Relaxed structures from a DFT study of Na on Zn's site in ZnO (P63mc)

They can include metastable forms and reference structures, such as a clean host or a free molecule. Learned potentials proposed many of the starting structures, and made any amorphous part.

A periodic cell (NaO36Zn35, charge -1), relaxed in r2SCAN:
72
Lattice="9.7064 0 0 4.8532 8.406 0 0 0 10.4233" pbc="T T T"
Na 9.713 1.871 0.002
Zn 4.864 4.674 0.003
O 3.241 1.866 1.98
O 6.471 1.866 1.98
O 4.857 4.669 1.98
O 8.091 4.671 1.983
O 11.329 4.671 1.981
O 6.475 7.468 1.982
O 9.71 7.47 1.963
O 12.944 7.468 1.98
O 9.708 1.866 2.172
Zn 1.618 0.933 2.616
Zn 4.855 0.928 2.591
Zn 8.092 0.932 2.614
Zn 3.235 3.732 2.595
Zn 6.477 3.731 2.596
Zn 9.71 3.731 2.618
Zn 4.855 6.539 2.597
Zn 8.094 6.538 2.593
Zn 11.324 6.537 2.59
O 1.645 0.928 4.608
O 4.861 0.931 4.569
O 8.078 0.927 4.607
O 3.25 3.744 4.574
O 6.473 3.743 4.574
O 9.716 3.761 4.609
O 4.862 6.534 4.575
O 8.101 6.545 4.571
O 11.327 6.545 4.569
Zn 3.254 1.877 5.208
Zn 6.471 1.875 5.207
Zn 9.715 1.871 5.178
Zn 4.862 4.674 5.223
Zn 8.09 4.68 5.208
Zn 11.342 4.681 5.208
Zn 6.48 7.468 5.208
Zn 9.716 7.476 5.217
Zn 12.95 7.467 5.206
O 3.252 1.877 7.172
O 6.458 1.876 7.171
O 9.708 1.867 7.164
O 4.856 4.668 7.196
O 8.075 4.676 7.172
O 11.344 4.676 7.173
O 6.471 7.453 7.173
O 9.709 7.47 7.191
O 12.946 7.452 7.17
Zn 1.622 0.93 7.807
Zn 4.853 0.935 7.834
Zn 8.086 0.928 7.805
Zn 3.233 3.731 7.83
Zn 6.478 3.73 7.829
Zn 9.708 3.738 7.808
Zn 4.854 6.54 7.828
Zn 8.086 6.534 7.835
Zn 11.329 6.534 7.835
O 1.761 0.858 9.722
O 7.963 0.859 9.722
O 9.715 3.897 9.722
O 4.861 0.94 9.799
O 3.25 3.741 9.805
O 6.475 3.74 9.804
O 4.86 6.535 9.803
O 8.093 6.538 9.799
O 11.335 6.539 9.8
Zn 3.234 1.86 10.415
Zn 6.489 1.859 10.414
Zn 8.111 4.671 10.419
Zn 11.321 4.67 10.416
Zn 6.483 7.487 10.418
Zn 9.715 7.474 10.398
Zn 12.947 7.488 10.415

A periodic cell (NaO36Zn35, charge +1), relaxed in r2SCAN:
72
Lattice="9.7064 0 0 4.8532 8.406 0 0 0 10.4233" pbc="T T T"
Zn 4.86 4.555 0.031
Zn 6.346 7.424 0.007
Zn 13.079 7.392 0.015
Zn 9.71 7.463 0.015
Zn 3.406 1.986 0.127
Zn 6.271 1.979 0.126
Na 9.628 2.32 0.236
O 11.346 4.69 1.949
O 3.221 1.826 2.006
O 6.479 1.822 2.004
O 4.853 4.587 1.993
O 8.062 4.692 1.951
O 6.436 7.478 1.959
O 9.704 7.478 1.979
O 12.973 7.469 1.962
O 9.697 1.935 2.322
Zn 4.855 6.473 2.604
Zn 8.068 6.56 2.596
Zn 11.336 6.555 2.595
Zn 1.577 0.911 2.658
Zn 4.847 0.895 2.702
Zn 8.115 0.901 2.664
Zn 3.197 3.725 2.655
Zn 6.505 3.72 2.653
Zn 9.704 3.848 2.665
O 1.636 0.916 4.633
O 8.073 0.908 4.639
O 3.229 3.708 4.61
O 6.486 3.701 4.609
O 9.709 3.848 4.619
O 4.859 6.482 4.564
O 8.085 6.563 4.558
O 11.33 6.56 4.557
O 4.854 0.946 4.652
Zn 9.707 1.939 5.063
Zn 4.861 4.629 5.222
Zn 8.068 4.712 5.224
Zn 11.351 4.711 5.227
Zn 6.453 7.449 5.196
Zn 12.966 7.437 5.194
Zn 9.71 7.452 5.218
Zn 3.221 1.856 5.272
Zn 6.49 1.851 5.275
O 9.698 1.998 7.051
O 4.853 4.582 7.193
O 8.037 4.716 7.182
O 11.364 4.711 7.184
O 6.429 7.446 7.164
O 12.973 7.431 7.162
O 9.703 7.458 7.193
O 3.185 1.815 7.277
O 6.513 1.808 7.28
Zn 1.491 0.926 7.666
Zn 8.207 0.911 7.656
Zn 4.846 0.908 7.792
Zn 3.206 3.713 7.802
Zn 6.495 3.708 7.804
Zn 9.698 3.817 7.774
Zn 4.851 6.46 7.797
Zn 8.062 6.568 7.81
Zn 11.338 6.562 7.814
O 8.937 0.628 9.546
O 0.775 0.677 9.57
O 9.702 4.175 9.665
O 4.84 0.942 9.791
O 3.175 3.704 9.795
O 6.543 3.692 9.797
O 4.869 6.326 9.765
O 8.023 6.72 9.786
O 11.394 6.712 9.79
Zn 8.065 4.833 10.401
Zn 11.343 4.816 10.399

A periodic cell (NaO36Zn35, atomic moments summing to 1 μB), relaxed in r2SCAN:
72
Lattice="9.7064 0 0 4.8532 8.406 0 0 0 10.4233" pbc="T T T"
O 3.243 1.864 1.974
O 6.477 1.865 1.972
O 4.861 4.667 1.972
O 8.098 4.669 1.975
O 11.332 4.667 1.974
O 6.48 7.467 1.974
O 9.715 7.47 1.955
O 12.948 7.468 1.972
O 9.71 1.861 2.171
Zn 1.621 0.928 2.617
Zn 4.86 0.926 2.59
Zn 8.094 0.928 2.618
Zn 3.242 3.731 2.593
Zn 6.483 3.732 2.592
Zn 9.712 3.728 2.617
Zn 4.862 6.537 2.593
Zn 8.1 6.537 2.589
Zn 11.328 6.536 2.589
O 1.649 0.927 4.607
O 4.867 0.93 4.567
O 8.083 0.925 4.608
O 3.255 3.742 4.57
O 6.479 3.741 4.57
O 9.72 3.758 4.607
O 4.867 6.533 4.57
O 8.107 6.544 4.566
O 11.333 6.544 4.566
Zn 3.259 1.875 5.2
Zn 6.475 1.875 5.201
Zn 9.719 1.869 5.176
Zn 4.868 4.673 5.216
Zn 8.094 4.679 5.201
Zn 11.347 4.679 5.2
Zn 6.486 7.464 5.201
Zn 9.72 7.473 5.212
Zn 12.955 7.463 5.201
O 3.258 1.876 7.169
O 6.464 1.874 7.17
O 9.71 1.862 7.17
O 4.862 4.667 7.193
O 8.081 4.673 7.17
O 11.349 4.674 7.169
O 6.476 7.453 7.17
O 9.714 7.469 7.189
O 12.951 7.452 7.17
Zn 1.633 0.93 7.797
Zn 4.861 0.934 7.822
Zn 8.09 0.926 7.794
Zn 3.242 3.732 7.82
Zn 6.484 3.731 7.819
Zn 9.716 3.74 7.797
Zn 4.862 6.54 7.819
Zn 8.092 6.533 7.823
Zn 11.335 6.533 7.822
O 7.948 0.845 9.715
O 1.77 0.852 9.716
O 9.719 3.899 9.716
O 4.859 0.935 9.793
O 3.25 3.736 9.8
O 6.479 3.733 9.8
O 4.861 6.534 9.8
O 8.094 6.535 9.793
O 11.334 6.532 9.793
Zn 3.236 1.857 10.416
Zn 6.481 1.857 10.414
Na 9.711 1.865 10.421
Zn 4.865 4.67 10.42
Zn 8.11 4.668 10.413
Zn 11.323 4.663 10.416
Zn 6.486 7.479 10.412
Zn 9.713 7.468 10.394
Zn 12.944 7.473 10.413

A periodic cell (NaO70Zn69, charge -1), relaxed in r2SCAN:
140
Lattice="9.7064 5.604 -5.2116 3.2355 11.208 5.2116 11.3242 -2.802 5.2116" pbc="T T T"
O 8.08 4.66 -3.225
O 11.328 4.663 -3.227
O 9.705 7.472 -3.029
Zn 6.468 3.733 -2.6
Zn 9.705 3.745 -2.61
Zn 8.087 6.537 -2.593
Zn 11.324 6.538 -2.595
O 1.789 0.84 -0.69
O 19.244 3.638 -0.692
O 6.475 3.735 -0.618
O 9.706 3.738 -0.628
O 12.931 3.733 -0.63
O 16.137 3.733 -0.627
O 8.072 6.527 -0.595
O 11.342 6.526 -0.596
O 14.561 6.536 -0.621
O 12.939 9.338 -0.623
O 9.705 9.361 -0.596
O 11.324 12.143 -0.622
Zn 3.254 1.858 0.001
Zn 6.494 1.87 0.014
Zn 9.714 1.87 -0.005
Zn 12.949 1.868 -0.002
Zn 4.857 4.671 0.009
Zn 8.093 4.667 0.012
Zn 11.322 4.665 0.011
Zn 14.541 4.667 0.007
Zn 17.779 4.657 0
Zn 6.471 7.475 0.011
Zn 9.706 7.472 -0.038
Zn 12.945 7.471 0.005
Zn 16.181 7.469 0
Zn 8.083 10.274 0.011
Zn 11.325 10.277 0.005
Zn 14.556 10.271 -0.003
Zn 12.942 13.08 -0.001
O 4.853 -0.934 1.976
O 3.247 1.867 1.99
O 6.477 1.868 1.992
O 9.695 1.873 1.961
O 12.957 1.874 1.963
O 16.177 1.868 1.983
O 1.624 4.68 1.989
O 4.854 4.671 1.989
O 8.089 4.666 1.99
O 11.323 4.66 1.99
O 14.555 4.67 1.984
O 17.783 4.668 1.986
O 6.468 7.474 1.99
O 9.706 7.472 1.962
O 12.944 7.473 1.986
O 16.18 7.473 1.98
O 19.409 7.48 1.985
O 8.079 10.278 1.99
O 11.325 10.275 1.986
O 14.559 10.274 1.976
O 17.792 10.278 1.982
O 9.704 13.072 1.984
O 12.943 13.077 1.979
O 16.179 13.072 1.982
Zn 4.856 0.931 2.609
Zn 8.099 0.927 2.616
Zn 11.327 0.943 2.61
Zn 14.557 0.932 2.617
Zn 3.229 3.732 2.604
Zn 6.471 3.734 2.611
Zn 9.707 3.725 2.62
Zn 12.942 3.727 2.622
Zn 16.174 3.734 2.611
Zn 4.852 6.539 2.611
Zn 8.093 6.54 2.599
Zn 11.318 6.534 2.597
Zn 14.564 6.536 2.604
Zn 17.804 6.532 2.602
Zn 21.032 6.539 2.617
Zn 6.461 9.346 2.62
Zn 9.7 9.336 2.597
Zn 12.943 9.341 2.607
Zn 16.178 9.34 2.606
Zn 19.414 9.341 2.605
Zn 8.079 12.147 2.622
Zn 11.324 12.146 2.604
Zn 14.56 12.143 2.606
Zn 17.803 12.147 2.607
Zn 16.179 14.945 2.604
O 11.329 1.131 4.522
O 8.086 0.935 4.592
O 14.57 0.939 4.595
O 6.467 3.736 4.59
O 16.18 3.738 4.593
O 9.691 3.768 4.59
O 12.966 3.776 4.593
O 4.852 6.534 4.59
O 8.092 6.54 4.58
O 11.322 6.539 4.575
O 14.568 6.548 4.577
O 17.797 6.535 4.583
O 3.235 9.336 4.592
O 6.49 9.31 4.589
O 9.706 9.337 4.574
O 12.944 9.341 4.582
O 16.178 9.346 4.582
O 19.405 9.331 4.582
O 8.135 12.142 4.593
O 11.337 12.144 4.578
O 14.565 12.139 4.581
O 17.799 12.144 4.579
O 21.008 12.107 4.585
Na 11.325 -0.932 5.204
Zn 9.712 1.883 5.212
Zn 12.944 1.889 5.212
Zn 8.082 4.678 5.215
Zn 11.326 4.666 5.207
Zn 14.575 4.688 5.225
Zn 6.475 7.462 5.215
Zn 9.709 7.473 5.208
Zn 12.942 7.467 5.201
Zn 16.184 7.477 5.207
Zn 4.869 10.271 5.211
Zn 8.086 10.276 5.206
Zn 11.321 10.276 5.2
Zn 14.561 10.274 5.223
Zn 17.799 10.28 5.21
Zn 21.02 10.258 5.218
Zn 19.42 13.08 5.213
Zn 22.629 13.068 5.212
O 11.323 4.671 7.188
O 14.563 4.675 7.202
O 9.712 7.475 7.188
O 12.942 7.456 7.168
O 16.175 7.461 7.173
O 11.31 10.282 7.168
O 14.557 10.274 7.194
O 17.807 10.284 7.175
Zn 12.941 3.74 7.82
Zn 11.33 6.54 7.826
Zn 14.559 6.55 7.827
Zn 9.711 9.345 7.826
Zn 12.93 9.333 7.819
Zn 16.185 9.338 7.822

A periodic cell (NaO36Zn35, charge -1), relaxed in HSE06:
72
Lattice="9.7064 0 0 4.8532 8.406 0 0 0 10.4233" pbc="T T T"
Na 9.713 1.871 0.003
Zn 4.862 4.672 -0.001
O 3.243 1.867 1.983
O 6.471 1.867 1.983
O 4.858 4.669 1.98
O 8.091 4.672 1.984
O 11.331 4.672 1.983
O 6.476 7.468 1.984
O 9.71 7.471 1.968
O 12.944 7.468 1.984
O 9.71 1.867 2.192
Zn 1.62 0.934 2.619
Zn 4.856 0.93 2.592
Zn 8.093 0.933 2.619
Zn 3.236 3.733 2.594
Zn 6.477 3.732 2.595
Zn 9.71 3.734 2.619
Zn 4.856 6.54 2.596
Zn 8.094 6.538 2.592
Zn 11.325 6.537 2.591
O 1.643 0.926 4.612
O 4.86 0.931 4.572
O 8.078 0.926 4.612
O 3.249 3.742 4.574
O 6.473 3.741 4.575
O 9.714 3.76 4.612
O 4.86 6.534 4.576
O 8.1 6.543 4.572
O 11.326 6.543 4.572
Zn 3.252 1.875 5.207
Zn 6.47 1.874 5.207
Zn 9.714 1.872 5.181
Zn 4.862 4.673 5.218
Zn 8.09 4.678 5.207
Zn 11.34 4.678 5.207
Zn 6.48 7.467 5.207
Zn 9.714 7.475 5.214
Zn 12.948 7.466 5.207
O 3.254 1.879 7.171
O 6.458 1.878 7.171
O 9.709 1.867 7.169
O 4.857 4.669 7.192
O 8.074 4.677 7.171
O 11.346 4.677 7.171
O 6.472 7.452 7.171
O 9.71 7.471 7.189
O 12.947 7.451 7.171
Zn 1.625 0.93 7.807
Zn 4.855 0.936 7.831
Zn 8.085 0.929 7.806
Zn 3.235 3.733 7.825
Zn 6.477 3.732 7.825
Zn 9.709 3.741 7.806
Zn 4.856 6.54 7.825
Zn 8.088 6.534 7.831
Zn 11.329 6.534 7.831
O 1.774 0.851 9.72
O 7.949 0.851 9.72
O 9.715 3.911 9.719
O 4.86 0.936 9.796
O 3.249 3.741 9.801
O 6.473 3.74 9.801
O 4.86 6.534 9.801
O 8.094 6.539 9.796
O 11.332 6.54 9.796
Zn 3.238 1.86 10.415
Zn 6.483 1.859 10.415
Zn 8.109 4.673 10.416
Zn 11.321 4.673 10.415
Zn 6.486 7.484 10.416
Zn 9.713 7.473 10.4
Zn 12.943 7.484 10.416

A periodic cell (NaO36Zn35, charge +1), relaxed in HSE06:
72
Lattice="9.7064 0 0 4.8532 8.406 0 0 0 10.4233" pbc="T T T"
Zn 4.857 4.571 0.028
Zn 6.342 7.405 0.013
Zn 13.073 7.386 0.015
Zn 9.707 7.469 0.017
Zn 3.406 1.99 0.122
Zn 6.279 1.986 0.121
Na 9.643 2.317 0.26
O 3.217 1.829 1.996
O 6.486 1.827 1.993
O 4.854 4.596 1.991
O 8.072 4.69 1.953
O 11.339 4.689 1.953
O 6.439 7.474 1.962
O 9.705 7.482 1.982
O 12.972 7.469 1.962
O 9.7 1.925 2.345
Zn 3.199 3.73 2.647
Zn 6.506 3.727 2.646
Zn 4.854 6.481 2.611
Zn 8.073 6.556 2.596
Zn 11.333 6.555 2.595
Zn 1.583 0.906 2.669
Zn 4.849 0.903 2.688
Zn 8.115 0.899 2.675
Zn 9.706 3.837 2.677
O 1.641 0.911 4.642
O 4.853 0.944 4.639
O 8.066 0.907 4.647
O 3.228 3.707 4.603
O 6.482 3.704 4.603
O 9.707 3.841 4.627
O 4.856 6.486 4.569
O 8.087 6.557 4.559
O 11.325 6.556 4.558
Zn 9.707 1.931 5.06
Zn 4.856 4.629 5.218
Zn 8.066 4.708 5.224
Zn 11.349 4.707 5.225
Zn 6.458 7.44 5.197
Zn 12.957 7.434 5.195
Zn 9.707 7.455 5.215
Zn 3.226 1.857 5.268
Zn 6.48 1.855 5.269
O 9.7 1.993 7.049
O 4.853 4.589 7.192
O 8.038 4.718 7.183
O 11.368 4.714 7.183
O 6.434 7.445 7.163
O 12.97 7.436 7.161
O 9.704 7.467 7.195
O 3.186 1.819 7.275
O 6.513 1.815 7.278
Zn 1.489 0.922 7.644
Zn 8.209 0.913 7.637
Zn 4.848 0.913 7.796
Zn 3.208 3.716 7.804
Zn 6.495 3.714 7.805
Zn 9.702 3.82 7.767
Zn 4.851 6.466 7.792
Zn 8.067 6.569 7.812
Zn 11.336 6.564 7.814
O 8.965 0.629 9.544
O 0.741 0.658 9.559
O 9.703 4.162 9.66
O 4.843 0.955 9.804
O 3.18 3.705 9.803
O 6.533 3.699 9.804
O 4.86 6.335 9.765
O 8.022 6.713 9.793
O 11.389 6.706 9.795
Zn 8.076 4.823 10.4
Zn 11.333 4.81 10.399

A periodic cell (NaO36Zn35, charge +1), relaxed in DD-RSH-CAM:
72
Lattice="9.7064 0 0 4.8532 8.406 0 0 0 10.4233" pbc="T T T"
Zn 4.855 4.583 0.029
Zn 6.342 7.39 0.013
Zn 13.07 7.378 0.014
Zn 9.705 7.474 0.017
Zn 3.408 1.997 0.124
Zn 6.278 1.994 0.124
Na 9.655 2.279 0.256
O 3.218 1.839 1.998
O 6.486 1.836 1.996
O 4.853 4.609 1.994
O 8.074 4.692 1.958
O 11.338 4.692 1.958
O 6.441 7.477 1.963
O 9.705 7.487 1.984
O 12.97 7.474 1.963
O 9.701 1.923 2.341
Zn 3.203 3.738 2.646
Zn 6.503 3.736 2.645
Zn 4.853 6.494 2.616
Zn 8.077 6.557 2.595
Zn 11.331 6.556 2.594
Zn 1.587 0.91 2.675
Zn 4.849 0.909 2.682
Zn 8.112 0.905 2.68
Zn 9.706 3.831 2.675
O 1.641 0.911 4.646
O 4.852 0.943 4.635
O 8.063 0.908 4.65
O 3.228 3.71 4.604
O 6.48 3.708 4.604
O 9.706 3.838 4.625
O 4.854 6.49 4.573
O 8.089 6.554 4.561
O 11.322 6.553 4.56
Zn 9.706 1.931 5.057
Zn 4.855 4.633 5.219
Zn 8.068 4.705 5.225
Zn 11.345 4.704 5.225
Zn 6.462 7.438 5.193
Zn 12.952 7.433 5.193
Zn 9.707 7.458 5.217
Zn 3.229 1.859 5.263
Zn 6.475 1.858 5.265
O 9.702 1.987 7.041
O 4.853 4.597 7.195
O 8.043 4.717 7.186
O 11.364 4.714 7.185
O 6.438 7.444 7.159
O 12.968 7.437 7.157
O 9.704 7.471 7.2
O 3.187 1.823 7.272
O 6.512 1.82 7.274
Zn 1.487 0.919 7.627
Zn 8.212 0.912 7.62
Zn 4.848 0.919 7.8
Zn 3.21 3.72 7.806
Zn 6.493 3.718 7.807
Zn 9.703 3.817 7.767
Zn 4.851 6.474 7.792
Zn 8.068 6.569 7.812
Zn 11.337 6.565 7.814
O 0.731 0.64 9.544
O 8.979 0.617 9.53
O 9.704 4.12 9.672
O 4.844 0.961 9.813
O 3.188 3.713 9.808
O 6.522 3.708 9.809
O 4.857 6.343 9.768
O 8.025 6.697 9.797
O 11.384 6.694 9.798
Zn 8.084 4.807 10.401
Zn 11.325 4.798 10.401

A periodic cell (NaO36Zn35, charge -1), relaxed in DD-RSH-CAM:
72
Lattice="9.7064 0 0 4.8532 8.406 0 0 0 10.4233" pbc="T T T"
Na 9.713 1.87 0.003
O 3.243 1.868 1.984
O 6.472 1.867 1.984
O 4.858 4.67 1.979
O 8.091 4.672 1.984
O 11.331 4.672 1.984
O 6.477 7.469 1.984
O 9.71 7.472 1.971
O 12.945 7.469 1.985
O 9.711 1.867 2.194
Zn 1.62 0.934 2.62
Zn 4.857 0.931 2.592
Zn 8.094 0.934 2.62
Zn 3.237 3.734 2.594
Zn 6.478 3.733 2.594
Zn 9.711 3.734 2.62
Zn 4.857 6.54 2.595
Zn 8.094 6.538 2.592
Zn 11.326 6.538 2.591
O 1.642 0.925 4.613
O 4.859 0.931 4.574
O 8.077 0.925 4.613
O 3.248 3.741 4.575
O 6.473 3.74 4.576
O 9.713 3.759 4.612
O 4.86 6.535 4.576
O 8.099 6.542 4.574
O 11.326 6.542 4.573
Zn 3.25 1.873 5.207
Zn 6.47 1.873 5.207
Zn 9.714 1.871 5.181
Zn 4.861 4.672 5.214
Zn 8.09 4.677 5.207
Zn 11.338 4.677 5.207
Zn 6.48 7.467 5.207
Zn 9.713 7.474 5.213
Zn 12.947 7.466 5.207
O 3.255 1.879 7.172
O 6.459 1.879 7.172
O 9.71 1.867 7.169
O 4.858 4.67 7.19
O 8.075 4.677 7.171
O 11.347 4.677 7.172
O 6.473 7.453 7.172
O 9.71 7.471 7.189
O 12.948 7.452 7.172
Zn 1.627 0.93 7.807
Zn 4.856 0.937 7.829
Zn 8.085 0.929 7.806
Zn 3.237 3.734 7.823
Zn 6.478 3.733 7.823
Zn 9.71 3.742 7.806
Zn 4.857 6.54 7.823
Zn 8.088 6.535 7.829
Zn 11.33 6.534 7.829
O 1.773 0.851 9.722
O 7.949 0.851 9.723
O 9.714 3.909 9.721
O 4.86 0.934 9.796
O 3.248 3.74 9.8
O 6.473 3.74 9.801
O 4.86 6.534 9.801
O 8.095 6.539 9.795
O 11.331 6.54 9.796
Zn 3.24 1.858 10.414
Zn 6.481 1.857 10.414
Zn 4.861 4.671 10.421
Zn 8.108 4.675 10.414
Zn 11.32 4.675 10.413
Zn 6.487 7.483 10.414
Zn 9.713 7.473 10.402
Zn 12.94 7.482 10.414

A periodic cell (NaO36Zn35, net moment 1 μB), relaxed in DD-RSH-CAM:
72
Lattice="9.7064 0 0 4.8532 8.406 0 0 0 10.4233" pbc="T T T"
Na 9.746 1.887 0.008
Zn 4.869 4.677 -0.001
Zn 6.353 1.959 0.065
Zn 12.961 7.32 0.064
O 3.248 1.869 1.972
O 6.476 1.876 2
O 4.865 4.675 1.974
O 8.099 4.678 1.982
O 11.335 4.674 1.973
O 6.485 7.472 1.982
O 9.716 7.474 1.97
O 12.953 7.468 1.999
O 9.699 1.86 2.168
Zn 1.621 0.938 2.619
Zn 4.849 0.926 2.61
Zn 3.241 3.736 2.594
Zn 9.714 3.731 2.619
Zn 6.489 3.755 2.617
Zn 4.88 6.54 2.616
Zn 8.1 6.541 2.602
Zn 11.319 6.532 2.61
Zn 8.095 0.934 2.666
O 1.649 0.929 4.609
O 4.859 0.93 4.582
O 3.252 3.743 4.571
O 6.475 3.749 4.588
O 9.719 3.761 4.609
O 4.868 6.533 4.587
O 8.103 6.544 4.575
O 11.326 6.54 4.582
O 8.081 0.926 4.656
Zn 3.252 1.881 5.205
Zn 6.453 1.887 5.197
Zn 9.737 1.883 5.17
Zn 4.858 4.671 5.219
Zn 8.097 4.684 5.204
Zn 11.345 4.673 5.205
Zn 12.951 7.443 5.199
Zn 6.489 7.469 5.204
Zn 9.711 7.472 5.211
O 3.26 1.88 7.177
O 6.466 1.88 7.179
O 9.721 1.872 7.18
O 4.865 4.673 7.202
O 8.082 4.679 7.172
O 11.35 4.678 7.177
O 6.478 7.457 7.172
O 9.716 7.474 7.191
O 12.951 7.457 7.18
Zn 8.096 0.936 7.608
Zn 1.646 0.924 7.799
Zn 4.852 0.933 7.812
Zn 3.243 3.736 7.818
Zn 6.486 3.746 7.811
Zn 9.714 3.759 7.799
Zn 4.872 6.541 7.811
Zn 8.094 6.537 7.818
Zn 11.325 6.53 7.812
O 7.846 0.792 9.681
O 1.76 0.855 9.721
O 9.71 3.893 9.721
O 4.884 0.94 9.793
O 3.258 3.745 9.803
O 6.487 3.752 9.799
O 4.876 6.541 9.799
O 8.111 6.549 9.791
O 11.346 6.552 9.793
Zn 3.227 1.86 10.41
Zn 8.122 4.694 10.422
Zn 11.315 4.66 10.41
Zn 6.511 7.485 10.422
Zn 9.717 7.475 10.413

A periodic cell (NaO36Zn35, net moment 1 μB), relaxed in HSE06:
72
Lattice="9.7064 0 0 4.8532 8.406 0 0 0 10.4233" pbc="T T T"
Zn 6.453 1.883 0.008
Zn 4.868 4.674 -0.001
Zn 12.947 7.438 0.006
O 3.248 1.866 1.973
O 6.478 1.866 1.974
O 4.866 4.671 1.971
O 8.1 4.672 1.976
O 11.336 4.67 1.974
O 6.485 7.47 1.975
O 9.717 7.471 1.956
O 12.95 7.469 1.974
O 9.708 1.861 2.173
Zn 1.621 0.934 2.62
Zn 4.859 0.926 2.597
Zn 8.095 0.93 2.636
Zn 3.246 3.735 2.594
Zn 6.485 3.738 2.597
Zn 9.715 3.727 2.619
Zn 4.867 6.539 2.597
Zn 8.101 6.537 2.596
Zn 11.327 6.534 2.595
O 1.645 0.927 4.613
O 4.863 0.93 4.571
O 8.081 0.923 4.624
O 3.256 3.74 4.57
O 6.478 3.74 4.572
O 9.72 3.752 4.612
O 4.866 6.533 4.572
O 8.106 6.542 4.571
O 11.332 6.538 4.57
Zn 3.254 1.876 5.199
Zn 6.469 1.878 5.195
Zn 9.72 1.869 5.177
Zn 4.867 4.672 5.211
Zn 8.096 4.677 5.199
Zn 11.346 4.672 5.198
Zn 6.486 7.465 5.2
Zn 9.719 7.472 5.205
Zn 12.954 7.455 5.197
O 3.255 1.877 7.172
O 6.459 1.876 7.173
O 9.705 1.857 7.191
O 4.863 4.668 7.192
O 8.081 4.673 7.17
O 11.348 4.669 7.17
O 12.949 7.447 7.174
O 6.478 7.452 7.171
O 9.715 7.469 7.187
Zn 8.078 0.921 7.742
Zn 1.638 0.924 7.789
Zn 4.855 0.932 7.803
Zn 3.244 3.735 7.814
Zn 6.483 3.737 7.812
Zn 9.714 3.746 7.792
Zn 4.866 6.537 7.811
Zn 8.093 6.531 7.814
Zn 11.33 6.526 7.807
O 1.789 0.848 9.714
O 7.905 0.824 9.7
O 9.721 3.91 9.714
O 4.868 0.932 9.788
O 3.256 3.739 9.796
O 6.482 3.735 9.798
O 4.864 6.542 9.798
O 8.102 6.539 9.789
O 11.336 6.538 9.788
Zn 3.239 1.871 10.422
Na 9.712 1.864 10.418
Zn 8.114 4.677 10.419
Zn 11.33 4.659 10.42
Zn 6.497 7.476 10.42
Zn 9.711 7.462 10.403
